Trigonal PbNi3SnS2 from first principles

The starting structure is that of Ni3Pb2S2 (R-3m), with half of the Pb replaced by Sn in one ordered arrangement.

How was it computed?
GPAW relaxed the cell in PBE, with GPAW's PBE PAW data sets, plane waves to 600 eV, Gaussian smearing of 0.1 eV. A copy was also relaxed with the machine-learned potential SevenNet-l3i5 and RPBE (VASP).

Computing times, on virtual CPUs of a shared server
Method | k-points | One run
PBE (GPAW) | 8×8×8 | 2.2 min on 6 CPUs
RPBE (VASP) | 8×8×8 | not given
rSCAN (VASP) | 8×8×8 | not given
SevenNet-l3i5 | n/a | under 1 s on 1 CPU
One run is the wall time to compute the 7-atom cell from scratch, at fixed geometry with those k-points, plus any analysis of its bands, orbitals and charges, which differs between methods.

The density of states is a broadened average over interpolated bands, and can be 20% or more from the value at the Fermi level itself. The properties listed below are for a state with no moment on Ni. The formation energy's elemental references include the S8 molecule.

Where are the atoms?
Trigonal, R-3m (No. 166, hexagonal axes), with a = 5.526 Å, c = 13.928 Å
S 6c (0, 0, 0.2749)
Ni 9d (0, 1/2, 1/2)
Sn 3b (0, 0, 1/2)
Pb 3a (0, 0, 0)

What does the calculation predict?
Property | PBE | SevenNet-l3i5 | RPBE
Formation energy (eV/atom) | −0.349 | −0.381 | −0.293
Volume per atom (Å³) | 17.54 | 17.53 | 18.40
Bulk modulus (GPa) | n/a | 59 | n/a
Density of states at E_F (states/eV per atom) | 0.53 | n/a | 0.51
Shear modulus (GPa) | n/a | 20 | n/a
Highest phonon at Γ (cm⁻¹) | n/a | 370 | n/a

It has no band gap in PBE, and the states at the Fermi level are mainly Ni d.

What is known of its stability?
At 0 K, local-orbital PBE in the program CP2K finds no imaginary vibration at the zone centre.